Relaxed structures: Ru2CoNiAl4

The Co and Ru atoms of Ru2CoNiAl4 were arranged in different patterns on the sites that they share. All patterns used one cell of 16 atoms with 6 of these sites, and the atoms and the lattice relaxed.

Ru2CoNiAl4 (P4/mmm), P4/mmm order with 100% unlike pairs, relaxed in r2SCAN (VASP):
{"group": "P4/mmm", "cell": {"a": 4.123, "c": 5.827}, "sites": [["Al", "4i", 0, 0.5, 0.2446], ["Co", "1a", 0, 0, 0], ["Ni", "1d", 0.5, 0.5, 0.5], ["Ru", "1b", 0, 0, 0.5], ["Ru", "1c", 0.5, 0.5, 0]]}

Ru2CoNiAl4 (P4/mmm), P4/mmm order with 100% unlike pairs, relaxed in PBEsol (VASP):
{"group": "P4/mmm", "cell": {"a": 4.118, "c": 5.823}, "sites": [["Al", "4i", 0, 0.5, 0.245], ["Co", "1a", 0, 0, 0], ["Ni", "1d", 0.5, 0.5, 0.5], ["Ru", "1b", 0, 0, 0.5], ["Ru", "1c", 0.5, 0.5, 0]]}

Ru2CoNiAl4 (P4/mmm), P4/mmm order with 100% unlike pairs, relaxed in vdW-DF2 (VASP):
{"group": "P4/mmm", "cell": {"a": 4.223, "c": 5.975}, "sites": [["Al", "4i", 0, 0.5, 0.2445], ["Co", "1a", 0, 0, 0], ["Ni", "1d", 0.5, 0.5, 0.5], ["Ru", "1b", 0, 0, 0.5], ["Ru", "1c", 0.5, 0.5, 0]]}

Ru2CoNiAl4 (I-4m2), relaxed in PBEsol (VASP):
{"group": "I-4m2", "cell": {"a": 5.827, "c": 11.691}, "sites": [["Al", "16j", 0.2452, 0.2511, 0.1253], ["Co", "2a", 0, 0, 0], ["Co", "2c", 0, 0.5, 0.25], ["Ni", "4f", 0, 0.5, 0.5007], ["Ru", "2b", 0, 0, 0.5], ["Ru", "2d", 0, 0.5, 0.75], ["Ru", "4e", 0, 0, 0.2477]]}

Ru2CoNiAl4 (I-4m2), relaxed in vdW-DF2 (VASP):
{"group": "I-4m2", "cell": {"a": 5.985, "c": 11.966}, "sites": [["Al", "16j", 0.2454, 0.2512, 0.1256], ["Co", "2a", 0, 0, 0], ["Co", "2c", 0, 0.5, 0.25], ["Ni", "4f", 0, 0.5, 0.0002], ["Ru", "2b", 0, 0, 0.5], ["Ru", "2d", 0, 0.5, 0.75], ["Ru", "4e", 0, 0, 0.2468]]}

Ru2CoNiAl4 (Immm), relaxed in PBEsol (VASP):
{"group": "Immm", "cell": {"a": 5.784, "b": 5.836, "c": 11.733}, "sites": [["Al", "16o", 0.2454, 0.2515, 0.1221], ["Co", "2a", 0, 0, 0], ["Co", "2d", 0, 0.5, 0], ["Ni", "4j", 0, 0.5, 0.2507], ["Ru", "2b", 0, 0.5, 0.5], ["Ru", "2c", 0, 0, 0.5], ["Ru", "4i", 0, 0, 0.2474]]}

Ru2CoNiAl4 (Immm), relaxed in vdW-DF2 (VASP):
{"group": "Immm", "cell": {"a": 5.929, "b": 5.989, "c": 12.038}, "sites": [["Al", "16o", 0.2452, 0.2518, 0.1217], ["Co", "2a", 0, 0, 0], ["Co", "2d", 0, 0.5, 0], ["Ni", "4j", 0, 0.5, 0.25], ["Ru", "2b", 0, 0.5, 0.5], ["Ru", "2c", 0, 0, 0.5], ["Ru", "4i", 0, 0, 0.2466]]}

Ru2CoNiAl4 (P4/mmm), P4/mmm order with 33% unlike pairs, relaxed in r2SCAN (VASP):
{"group": "P4/mmm", "cell": {"a": 4.163, "c": 5.754}, "sites": [["Al", "4i", 0, 0.5, 0.2531], ["Co", "1b", 0, 0, 0.5], ["Ni", "1d", 0.5, 0.5, 0.5], ["Ru", "1a", 0, 0, 0], ["Ru", "1c", 0.5, 0.5, 0]]}

Ru2CoNiAl4 (P4/mmm), P4/mmm order with 33% unlike pairs, relaxed in PBEsol (VASP):
{"group": "P4/mmm", "cell": {"a": 4.155, "c": 5.753}, "sites": [["Al", "4i", 0, 0.5, 0.2542], ["Co", "1b", 0, 0, 0.5], ["Ni", "1d", 0.5, 0.5, 0.5], ["Ru", "1a", 0, 0, 0], ["Ru", "1c", 0.5, 0.5, 0]]}

Ru2CoNiAl4 (P4/mmm), P4/mmm order with 33% unlike pairs, relaxed in vdW-DF2 (VASP):
{"group": "P4/mmm", "cell": {"a": 4.272, "c": 5.876}, "sites": [["Al", "4i", 0, 0.5, 0.2536], ["Co", "1b", 0, 0, 0.5], ["Ni", "1d", 0.5, 0.5, 0.5], ["Ru", "1a", 0, 0, 0], ["Ru", "1c", 0.5, 0.5, 0]]}
